Relaxed structures: HfSiO4

In HfSiO4, one Hf atom in 8 was replaced by Cu, Ru or Pd. All runs used one cell of 48 atoms, in which the atoms and the lattice relaxed.

Cu substituting for Hf in HfSiO4 (I41/amd), 1 in 8, spin-polarized, relaxed in r2SCAN (our DFT code):
{"group": "Fmm2", "cell": {"a": 13.089, "b": 13.099, "c": 12.017}, "sites": [["Cu", "4a", 0, 0, 0.6604], ["Hf", "4a", 0, 0, 0.126], ["Hf", "8b", 0.25, 0.25, 0.3761], ["Hf", "8c", 0, 0.2497, 0.7488], ["Hf", "8d", 0.2476, 0, 0.5019], ["O", "8c", 0, 0.0924, 0.28], ["O", "8c", 0, 0.0931, 0.7942], ["O", "8c", 0, 0.1529, 0.5953], ["O", "8c", 0, 0.1606, 0.0888], ["O", "8d", 0.0929, 0, 0.971], ["O", "8d", 0.0984, 0, 0.4487], ["O", "8d", 0.1515, 0, 0.6585], ["O", "8d", 0.1617, 0, 0.1625], ["O", "16e", 0.0923, 0.2455, 0.4111], ["O", "16e", 0.1578, 0.249, 0.2159], ["O", "16e", 0.244, 0.0927, 0.8402], ["O", "16e", 0.2498, 0.1576, 0.0358], ["Si", "4a", 0, 0, 0.3704], ["Si", "4a", 0, 0, 0.8831], ["Si", "8b", 0.25, 0.25, 0.1257], ["Si", "8c", 0, 0.243, 0.5023], ["Si", "8d", 0.2437, 0, 0.7502]]}

Cu substituting for Hf in HfSiO4 (I41/amd), 1 in 8, spin-polarized, relaxed in PBEsol (our DFT code):
{"group": "Fmm2", "cell": {"a": 13.089, "b": 13.102, "c": 12.01}, "sites": [["Cu", "4a", 0, 0, 0.6596], ["Hf", "4a", 0, 0, 0.1265], ["Hf", "8b", 0.25, 0.25, 0.3759], ["Hf", "8c", 0, 0.2498, 0.2494], ["Hf", "8d", 0.2467, 0, 0.5008], ["O", "8c", 0, 0.0924, 0.2794], ["O", "8c", 0, 0.0939, 0.7944], ["O", "8c", 0, 0.1532, 0.597], ["O", "8c", 0, 0.1605, 0.0896], ["O", "8d", 0.093, 0, 0.9721], ["O", "8d", 0.0996, 0, 0.4485], ["O", "8d", 0.1514, 0, 0.657], ["O", "8d", 0.1617, 0, 0.162], ["O", "16e", 0.0924, 0.2453, 0.4104], ["O", "16e", 0.1577, 0.2485, 0.2167], ["O", "16e", 0.2427, 0.093, 0.8405], ["O", "16e", 0.2499, 0.1576, 0.0348], ["Si", "4a", 0, 0, 0.3717], ["Si", "4a", 0, 0, 0.8833], ["Si", "8b", 0.25, 0.25, 0.1256], ["Si", "8c", 0, 0.2429, 0.5025], ["Si", "8d", 0.2433, 0, 0.7501]]}

Cu substituting for Hf in HfSiO4 (I41/amd), 1 in 8, spin-polarized, relaxed in r2SCAN+rVV10 (our DFT code):
{"group": "Fmm2", "cell": {"a": 13.056, "b": 13.059, "c": 12.004}, "sites": [["Cu", "4a", 0, 0, 0.66], ["Hf", "4a", 0, 0, 0.126], ["Hf", "8b", 0.25, 0.25, 0.3761], ["Hf", "8c", 0, 0.2496, 0.749], ["Hf", "8d", 0.2477, 0, 0.5018], ["O", "8c", 0, 0.0925, 0.28], ["O", "8c", 0, 0.0933, 0.7942], ["O", "8c", 0, 0.152, 0.5953], ["O", "8c", 0, 0.1608, 0.0889], ["O", "8d", 0.093, 0, 0.971], ["O", "8d", 0.0985, 0, 0.4488], ["O", "8d", 0.1513, 0, 0.6582], ["O", "8d", 0.1615, 0, 0.1625], ["O", "16e", 0.0924, 0.2453, 0.4111], ["O", "16e", 0.1576, 0.249, 0.2159], ["O", "16e", 0.2438, 0.0928, 0.8402], ["O", "16e", 0.2497, 0.1574, 0.0358], ["Si", "4a", 0, 0, 0.3704], ["Si", "4a", 0, 0, 0.8831], ["Si", "8b", 0.25, 0.25, 0.1257], ["Si", "8c", 0, 0.2425, 0.5024], ["Si", "8d", 0.2435, 0, 0.7501]]}

Ru substituting for Hf in HfSiO4 (I41/amd), 1 in 8, spin-polarized, relaxed in r2SCAN (our DFT code):
{"group": "I-42m", "cell": {"a": 9.26, "c": 12.01}, "sites": [["Hf", "2a", 0, 0, 0], ["Hf", "4d", 0, 0.5, 0.25], ["Hf", "8i", 0.25, 0.25, 0.627], ["O", "8i", 0.092, 0.092, 0.1554], ["O", "8i", 0.096, 0.096, 0.6701], ["O", "8i", 0.1524, 0.1524, 0.4703], ["O", "8i", 0.1619, 0.1619, 0.9646], ["O", "16j", 0.0922, 0.4072, 0.0901], ["O", "16j", 0.1507, 0.3361, 0.2868], ["Ru", "2b", 0, 0, 0.5], ["Si", "4c", 0, 0.5, 0], ["Si", "4e", 0, 0, 0.2464], ["Si", "8i", 0.2445, 0.2445, 0.3764]]}

Ru substituting for Hf in HfSiO4 (I41/amd), 1 in 8, spin-polarized, relaxed in PBEsol (our DFT code):
{"group": "I-42m", "cell": {"a": 9.259, "c": 11.999}, "sites": [["Hf", "2a", 0, 0, 0], ["Hf", "4d", 0, 0.5, 0.25], ["Hf", "8i", 0.2499, 0.2499, 0.1271], ["O", "8i", 0.092, 0.092, 0.1545], ["O", "8i", 0.0964, 0.0964, 0.6697], ["O", "8i", 0.152, 0.152, 0.4714], ["O", "8i", 0.1619, 0.1619, 0.9654], ["O", "16j", 0.0923, 0.4071, 0.091], ["O", "16j", 0.1503, 0.3359, 0.2861], ["Ru", "2b", 0, 0, 0.5], ["Si", "4c", 0, 0.5, 0], ["Si", "4e", 0, 0, 0.2464], ["Si", "8i", 0.2441, 0.2441, 0.3765]]}

Ru substituting for Hf in HfSiO4 (I41/amd), 1 in 8, spin-polarized, relaxed in SOGGA (VASP):
{"group": "I-42m", "cell": {"a": 9.225, "c": 11.968}, "sites": [["Hf", "2a", 0, 0, 0], ["Hf", "4d", 0, 0.5, 0.25], ["Hf", "8i", 0.2497, 0.2497, 0.1272], ["O", "8i", 0.0922, 0.0922, 0.1541], ["O", "8i", 0.0969, 0.0969, 0.6695], ["O", "8i", 0.1521, 0.1521, 0.4719], ["O", "8i", 0.1614, 0.1614, 0.9658], ["O", "16j", 0.0925, 0.4068, 0.0915], ["O", "16j", 0.15, 0.3361, 0.2856], ["Ru", "2b", 0, 0, 0.5], ["Si", "4c", 0, 0.5, 0], ["Si", "4e", 0, 0, 0.2464], ["Si", "8i", 0.2443, 0.2443, 0.3765]]}

Ru substituting for Hf in HfSiO4 (I41/amd), 1 in 8, spin-polarized, relaxed in r2SCAN+rVV10 (our DFT code):
{"group": "I-42m", "cell": {"a": 9.237, "c": 11.998}, "sites": [["Hf", "2a", 0, 0, 0], ["Hf", "4d", 0, 0.5, 0.25], ["Hf", "8i", 0.25, 0.25, 0.127], ["O", "8i", 0.0921, 0.0921, 0.1555], ["O", "8i", 0.0961, 0.0961, 0.67], ["O", "8i", 0.1523, 0.1523, 0.4703], ["O", "8i", 0.1616, 0.1616, 0.9645], ["O", "16j", 0.0924, 0.407, 0.0901], ["O", "16j", 0.1505, 0.3362, 0.2869], ["Ru", "2b", 0, 0, 0.5], ["Si", "4c", 0, 0.5, 0], ["Si", "4e", 0, 0, 0.2464], ["Si", "8i", 0.2445, 0.2445, 0.3764]]}

Pd substituting for Hf in HfSiO4 (I41/amd), 1 in 8, relaxed in r2SCAN (our DFT code):
{"group": "Fmm2", "cell": {"a": 13.095, "b": 13.096, "c": 12.053}, "sites": [["Hf", "4a", 0, 0, 0.373], ["Hf", "8b", 0.25, 0.25, 0.1248], ["Hf", "8c", 0, 0.2442, 0.0012], ["Hf", "8d", 0.2457, 0, 0.2517], ["O", "8c", 0, 0.0931, 0.5291], ["O", "8c", 0, 0.0996, 0.0525], ["O", "8c", 0, 0.1527, 0.8409], ["O", "8c", 0, 0.1623, 0.3381], ["O", "8d", 0.0914, 0, 0.2209], ["O", "8d", 0.0929, 0, 0.7068], ["O", "8d", 0.1523, 0, 0.9061], ["O", "8d", 0.1618, 0, 0.4121], ["O", "16e", 0.0933, 0.2421, 0.6607], ["O", "16e", 0.1576, 0.2495, 0.9651], ["O", "16e", 0.2457, 0.0918, 0.0906], ["O", "16e", 0.2487, 0.1575, 0.2853], ["Pd", "4a", 0, 0, 0.8366], ["Si", "4a", 0, 0, 0.127], ["Si", "4a", 0, 0, 0.6141], ["Si", "8b", 0.25, 0.25, 0.3753], ["Si", "8c", 0, 0.2455, 0.7486], ["Si", "8d", 0.2424, 0, 0.9996]]}

Pd substituting for Hf in HfSiO4 (I41/amd), 1 in 8, relaxed in PBEsol (our DFT code):
{"group": "Fmm2", "cell": {"a": 13.086, "b": 13.093, "c": 12.047}, "sites": [["Hf", "4a", 0, 0, 0.3731], ["Hf", "8b", 0.25, 0.25, 0.1248], ["Hf", "8c", 0, 0.2445, 0.0013], ["Hf", "8d", 0.2459, 0, 0.2514], ["O", "8c", 0, 0.0932, 0.528], ["O", "8c", 0, 0.1001, 0.0525], ["O", "8c", 0, 0.1523, 0.8419], ["O", "8c", 0, 0.1624, 0.339], ["O", "8d", 0.0915, 0, 0.222], ["O", "8d", 0.0933, 0, 0.7071], ["O", "8d", 0.1515, 0, 0.9049], ["O", "8d", 0.1622, 0, 0.4114], ["O", "16e", 0.0935, 0.2415, 0.6599], ["O", "16e", 0.1576, 0.2496, 0.966], ["O", "16e", 0.2452, 0.0919, 0.0914], ["O", "16e", 0.2486, 0.1574, 0.2844], ["Pd", "4a", 0, 0, 0.8365], ["Si", "4a", 0, 0, 0.1273], ["Si", "4a", 0, 0, 0.6141], ["Si", "8b", 0.25, 0.25, 0.3752], ["Si", "8c", 0, 0.2452, 0.7487], ["Si", "8d", 0.2417, 0, 0.9995]]}

Pd substituting for Hf in HfSiO4 (I41/amd), 1 in 8, relaxed in SOGGA (VASP):
{"group": "Fmm2", "cell": {"a": 13.032, "b": 13.045, "c": 12.016}, "sites": [["Hf", "4a", 0, 0, 0.3731], ["Hf", "8b", 0.25, 0.25, 0.1247], ["Hf", "8c", 0, 0.2449, 0.0014], ["Hf", "8d", 0.2459, 0, 0.2512], ["O", "8c", 0, 0.0935, 0.5274], ["O", "8c", 0, 0.1006, 0.0524], ["O", "8c", 0, 0.1523, 0.8426], ["O", "8c", 0, 0.1619, 0.3393], ["O", "8d", 0.0917, 0, 0.2224], ["O", "8d", 0.0939, 0, 0.7072], ["O", "8d", 0.1511, 0, 0.9044], ["O", "8d", 0.162, 0, 0.4109], ["O", "16e", 0.0938, 0.2412, 0.6595], ["O", "16e", 0.1573, 0.2497, 0.9665], ["O", "16e", 0.2451, 0.0922, 0.0919], ["O", "16e", 0.2486, 0.1572, 0.2839], ["Pd", "4a", 0, 0, 0.8368], ["Si", "4a", 0, 0, 0.1273], ["Si", "4a", 0, 0, 0.6141], ["Si", "8b", 0.25, 0.25, 0.3751], ["Si", "8c", 0, 0.2452, 0.7488], ["Si", "8d", 0.2416, 0, 0.9995]]}

Pd substituting for Hf in HfSiO4 (I41/amd), 1 in 8, relaxed in r2SCAN+rVV10 (our DFT code):
{"group": "Fmm2", "cell": {"a": 13.055, "b": 13.063, "c": 12.041}, "sites": [["Hf", "4a", 0, 0, 0.373], ["Hf", "8b", 0.25, 0.25, 0.1248], ["Hf", "8c", 0, 0.2445, 0.0011], ["Hf", "8d", 0.2459, 0, 0.2516], ["O", "8c", 0, 0.0933, 0.529], ["O", "8c", 0, 0.0997, 0.0523], ["O", "8c", 0, 0.1526, 0.8411], ["O", "8c", 0, 0.162, 0.3381], ["O", "8d", 0.0916, 0, 0.2209], ["O", "8d", 0.0931, 0, 0.7068], ["O", "8d", 0.1516, 0, 0.9062], ["O", "8d", 0.1619, 0, 0.4121], ["O", "16e", 0.0935, 0.2419, 0.6608], ["O", "16e", 0.1575, 0.2497, 0.9651], ["O", "16e", 0.2456, 0.092, 0.0906], ["O", "16e", 0.2488, 0.1574, 0.2853], ["Pd", "4a", 0, 0, 0.8368], ["Si", "4a", 0, 0, 0.127], ["Si", "4a", 0, 0, 0.6142], ["Si", "8b", 0.25, 0.25, 0.3752], ["Si", "8c", 0, 0.2455, 0.7488], ["Si", "8d", 0.2421, 0, 0.9995]]}
